Relaxed structures: Ba2LaNbO6

Biaxial strain was applied to Ba2LaNbO6 in the (010) plane. Positive strain is tensile. The atoms and the rest of the lattice relaxed, so that the only stress is the imposed one.

Ba2LaNbO6 (C2/m), -0.8% biaxial strain in the (010) plane, relaxed in r2SCAN:
{"group": "C2/m", "cell": {"a": 10.44, "b": 6.136, "c": 6.122, "beta": 125.09}, "sites": [["Ba", "4i", 0.2488, 0, 0.2412], ["La", "2c", 0, 0, 0.5], ["Nb", "2b", 0, 0.5, 0], ["O", "4i", 0.2267, 0.5, 0.3005], ["O", "8j", 0.0406, 0.2699, 0.8145]]}

Ba2LaNbO6 (C2/m), -0.8% biaxial strain in the (010) plane, relaxed in PBEsol:
{"group": "C2/m", "cell": {"a": 10.348, "b": 6.084, "c": 6.083, "beta": 125.03}, "sites": [["Ba", "4i", 0.2485, 0, 0.2392], ["La", "2c", 0, 0, 0.5], ["Nb", "2b", 0, 0.5, 0], ["O", "4i", 0.227, 0.5, 0.3062], ["O", "8j", 0.0442, 0.2687, 0.8179]]}

Ba2LaNbO6 (C2/m), -1.6% biaxial strain in the (010) plane, relaxed in r2SCAN:
{"group": "C2/m", "cell": {"a": 10.355, "b": 6.18, "c": 6.072, "beta": 125.09}, "sites": [["Ba", "4i", 0.2497, 0, 0.2415], ["La", "2c", 0, 0, 0.5], ["Nb", "2b", 0, 0.5, 0], ["O", "4i", 0.2272, 0.5, 0.3022], ["O", "8j", 0.0409, 0.2711, 0.8136]]}

Ba2LaNbO6 (C2/m), -1.6% biaxial strain in the (010) plane, relaxed in PBEsol:
{"group": "C2/m", "cell": {"a": 10.265, "b": 6.129, "c": 6.034, "beta": 125.03}, "sites": [["Ba", "4i", 0.2493, 0, 0.2395], ["La", "2c", 0, 0, 0.5], ["Nb", "2b", 0, 0.5, 0], ["O", "4i", 0.2274, 0.5, 0.3079], ["O", "8j", 0.0445, 0.27, 0.817]]}

Ba2LaNbO6 (C2/m), -2.4% biaxial strain in the (010) plane, relaxed in r2SCAN:
{"group": "C2/m", "cell": {"a": 10.271, "b": 6.225, "c": 6.023, "beta": 125.09}, "sites": [["Ba", "4i", 0.2497, 0.5, 0.7584], ["La", "2c", 0, 0, 0.5], ["Nb", "2b", 0, 0.5, 0], ["O", "4i", 0.2277, 0.5, 0.3039], ["O", "8j", 0.0411, 0.2723, 0.8127]]}

Ba2LaNbO6 (C2/m), -2.4% biaxial strain in the (010) plane, relaxed in PBEsol:
{"group": "C2/m", "cell": {"a": 10.181, "b": 6.175, "c": 5.984, "beta": 125.03}, "sites": [["Ba", "4i", 0.2499, 0, 0.2394], ["La", "2c", 0, 0, 0.5], ["Nb", "2b", 0, 0.5, 0], ["O", "4i", 0.2279, 0.5, 0.3096], ["O", "8j", 0.0446, 0.2711, 0.816]]}

Ba2LaNbO6 (C2/m), -2.4% biaxial strain in the (010) plane, other dimensions held, relaxed in r2SCAN:
{"group": "C2/m", "cell": {"a": 10.271, "b": 6.092, "c": 6.023, "beta": 125.09}, "sites": [["Ba", "4i", 0.2492, 0, 0.2414], ["La", "2c", 0, 0, 0.5], ["Nb", "2b", 0, 0.5, 0], ["O", "4i", 0.2274, 0.5, 0.3053], ["O", "8j", 0.0427, 0.2698, 0.8155]]}

Ba2LaNbO6 (C2/m), -2.4% biaxial strain in the (010) plane, other dimensions held, relaxed in PBEsol:
{"group": "C2/m", "cell": {"a": 10.181, "b": 6.04, "c": 5.984, "beta": 125.03}, "sites": [["Ba", "4i", 0.2489, 0, 0.2398], ["La", "2c", 0, 0, 0.5], ["Nb", "2b", 0, 0.5, 0], ["O", "4i", 0.2277, 0.5, 0.3107], ["O", "8j", 0.0461, 0.2686, 0.8187]]}
